Relaxed structures: Sc4InGaN6

In Sc4InGaN6, every Sc atom was replaced by Y or Lu. Each began in the structure of Sc4InGaN6, and the atoms and the lattice relaxed within its symmetry.

Sc4InGaN6 (P2/m), relaxed in PBEsol:
{"group": "P2/m", "cell": {"a": 5.501, "b": 3.175, "c": 7.632, "beta": 90.04}, "sites": [["Ga", "1g", 0.5, 0, 0.5], ["In", "1f", 0, 0.5, 0.5], ["N", "1b", 0, 0.5, 0], ["N", "1d", 0.5, 0, 0], ["N", "2m", 0.1772, 0, 0.3299], ["N", "2n", 0.343, 0.5, 0.6638], ["Sc", "2m", 0.1685, 0, 0.831], ["Sc", "2n", 0.3347, 0.5, 0.1697]]}

Sc4InGaN6 (P2/m), relaxed in r2SCAN:
{"group": "P2/m", "cell": {"a": 5.524, "b": 3.188, "c": 7.681, "beta": 90.05}, "sites": [["Ga", "1g", 0.5, 0, 0.5], ["In", "1f", 0, 0.5, 0.5], ["N", "1b", 0, 0.5, 0], ["N", "1d", 0.5, 0, 0], ["N", "2m", 0.1771, 0, 0.3312], ["N", "2n", 0.3427, 0.5, 0.6629], ["Sc", "2m", 0.1687, 0, 0.8314], ["Sc", "2n", 0.335, 0.5, 0.1704]]}

Y4InGaN6 (P2/m), unstable to distortion according to a learned potential, relaxed in PBEsol:
{"group": "P2/m", "cell": {"a": 5.853, "b": 3.382, "c": 7.991, "beta": 90.08}, "sites": [["Ga", "1g", 0.5, 0, 0.5], ["In", "1f", 0, 0.5, 0.5], ["N", "1b", 0, 0.5, 0], ["N", "1d", 0.5, 0, 0], ["N", "2m", 0.1758, 0, 0.3435], ["N", "2n", 0.3406, 0.5, 0.6525], ["Y", "2m", 0.168, 0, 0.8227], ["Y", "2n", 0.3348, 0.5, 0.1779]]}

Y4InGaN6 (P2/m), unstable to distortion according to a learned potential, relaxed in r2SCAN:
{"group": "P2/m", "cell": {"a": 5.879, "b": 3.399, "c": 8.06, "beta": 90.12}, "sites": [["Ga", "1g", 0.5, 0, 0.5], ["In", "1f", 0, 0.5, 0.5], ["N", "1b", 0, 0.5, 0], ["N", "1d", 0.5, 0, 0], ["N", "2m", 0.1759, 0, 0.3445], ["N", "2n", 0.34, 0.5, 0.6519], ["Y", "2m", 0.168, 0, 0.8232], ["Y", "2n", 0.3351, 0.5, 0.1783]]}

Lu4InGaN6 (P2/m), relaxed in PBEsol:
{"group": "P2/m", "cell": {"a": 5.717, "b": 3.302, "c": 7.872, "beta": 90.08}, "sites": [["Ga", "1g", 0.5, 0, 0.5], ["In", "1f", 0, 0.5, 0.5], ["Lu", "2m", 0.168, 0, 0.826], ["Lu", "2n", 0.3347, 0.5, 0.1743], ["N", "1b", 0, 0.5, 0], ["N", "1d", 0.5, 0, 0], ["N", "2m", 0.1766, 0, 0.3388], ["N", "2n", 0.3415, 0.5, 0.6565]]}

Lu4InGaN6 (P2/m), relaxed in r2SCAN:
{"group": "P2/m", "cell": {"a": 5.74, "b": 3.316, "c": 7.925, "beta": 90.09}, "sites": [["Ga", "1g", 0.5, 0, 0.5], ["In", "1f", 0, 0.5, 0.5], ["Lu", "2m", 0.1682, 0, 0.8264], ["Lu", "2n", 0.3349, 0.5, 0.1748], ["N", "1b", 0, 0.5, 0], ["N", "1d", 0.5, 0, 0], ["N", "2m", 0.1764, 0, 0.3396], ["N", "2n", 0.3411, 0.5, 0.6559]]}

Y4InGaN6 (P2/m), held on the lattice of Sc4InGaN6, relaxed in HSE06:
{"group": "P2/m", "cell": {"a": 5.509, "b": 3.179, "c": 7.665, "beta": 90.05}, "sites": [["Ga", "1g", 0.5, 0, 0.5], ["In", "1f", 0, 0.5, 0.5], ["N", "1b", 0, 0.5, 0], ["N", "1d", 0.5, 0, 0], ["N", "2m", 0.1775, 0, 0.3467], ["N", "2n", 0.3431, 0.5, 0.648], ["Y", "2m", 0.1678, 0, 0.82], ["Y", "2n", 0.3343, 0.5, 0.1772]]}

Y4InGaN6 (P2/m), held on the lattice of Sc4InGaN6, relaxed in PBEsol:
{"group": "P2/m", "cell": {"a": 5.501, "b": 3.175, "c": 7.632, "beta": 90.05}, "sites": [["Ga", "1g", 0.5, 0, 0.5], ["In", "1f", 0, 0.5, 0.5], ["N", "1b", 0, 0.5, 0], ["N", "1d", 0.5, 0, 0], ["N", "2m", 0.1781, 0, 0.3463], ["N", "2n", 0.3437, 0.5, 0.6482], ["Y", "2m", 0.1677, 0, 0.8194], ["Y", "2n", 0.3341, 0.5, 0.177]]}

Y4InGaN6 (P2/m), held on the lattice of Sc4InGaN6, relaxed in r2SCAN:
{"group": "P2/m", "cell": {"a": 5.524, "b": 3.188, "c": 7.681, "beta": 90.04}, "sites": [["Ga", "1g", 0.5, 0, 0.5], ["In", "1f", 0, 0.5, 0.5], ["N", "1b", 0, 0.5, 0], ["N", "1d", 0.5, 0, 0], ["N", "2m", 0.1778, 0, 0.3471], ["N", "2n", 0.3434, 0.5, 0.6476], ["Y", "2m", 0.1678, 0, 0.8198], ["Y", "2n", 0.3343, 0.5, 0.1773]]}
